Relaxed structures: NbWSi4

Films of NbWSi4 with (100) faces were cut to different thicknesses. Each has the bulk's composition, and bare surfaces. Indices refer to the conventional cell of the ordered crystal (Cmmm). On the tetragonal axes of the simpler crystal in which Nb and W aren't told apart, (100) is of the type {110}. The in-plane lattice was held at the bulk's, and all atoms relaxed.

The (100) surface of NbWSi4 (Cmmm), 4.6 Å film, relaxed in r2SCAN (VASP):
12
Lattice="7.9799 0 0 0 4.5839 0 0 0 15.2846" pbc="T T F"
Nb 0 2.292 6.305
Si 1.427 0 6.388
Si 6.553 0 6.388
Si 2.767 2.292 6.624
Si 5.213 2.292 6.624
W 3.99 0 6.849
W 0 0 8.435
Si 1.223 2.292 8.66
Si 6.757 2.292 8.66
Si 2.563 0 8.897
Si 5.417 0 8.897
Nb 3.99 2.292 8.98

The (100) surface of NbWSi4 (Cmmm), 6.9 Å film, relaxed in r2SCAN (VASP):
18
Lattice="7.9799 0 0 0 4.5839 0 0 0 17.5693" pbc="T T F"
Si 2.732 2.292 6.417
Si 5.248 2.292 6.417
Nb 0 2.292 6.472
Si 1.35 0 6.551
Si 6.63 0 6.551
W 3.99 0 6.664
W 0 0 8.785
Si 2.667 0 8.785
Si 5.312 0 8.785
Si 1.289 2.292 8.785
Nb 3.99 2.292 8.785
Si 6.691 2.292 8.785
W 3.99 0 10.905
Si 1.35 0 11.018
Si 6.63 0 11.018
Nb 0 2.292 11.097
Si 2.732 2.292 11.153
Si 5.248 2.292 11.153

The (100) surface of NbWSi4 (Cmmm), 6.9 Å film, relaxed in PBEsol (GPAW):
18
Lattice="7.9943 0 0 0 4.5696 0 0 0 17.5693" pbc="T T F"
Si 2.726 2.285 6.433
Si 5.269 2.285 6.433
Si 1.355 0 6.55
Si 6.639 0 6.55
Nb 0 2.285 6.494
W 3.997 0 6.67
W 0 0 8.785
Si 2.669 0 8.785
Si 5.325 0 8.785
Si 1.295 2.285 8.785
Nb 3.997 2.285 8.785
Si 6.699 2.285 8.785
W 3.997 0 10.899
Si 1.355 0 11.02
Si 6.639 0 11.02
Nb 0 2.285 11.075
Si 2.726 2.285 11.136
Si 5.269 2.285 11.136

The (100) surface of NbWSi4 (Cmmm), 9.1 Å film, relaxed in r2SCAN (VASP):
24
Lattice="7.9799 0 0 0 4.5839 0 0 0 19.8539" pbc="T T F"
Nb 0 2.292 6.417
Si 2.741 2.292 6.442
Si 5.239 2.292 6.442
Si 1.343 0 6.523
Si 6.636 0 6.523
W 3.99 0 6.671
Si 1.309 2.292 8.715
Si 6.671 2.292 8.715
W 0 0 8.78
Si 2.661 0 8.795
Si 5.319 0 8.795
Nb 3.99 2.292 8.791
Si 1.329 0 11.059
W 3.99 0 11.073
Si 6.651 0 11.059
Nb 0 2.292 11.063
Si 2.681 2.292 11.139
Si 5.298 2.292 11.139
W 0 0 13.183
Si 2.646 0 13.331
Si 5.333 0 13.331
Si 1.249 2.292 13.412
Nb 3.99 2.292 13.437
Si 6.731 2.292 13.412
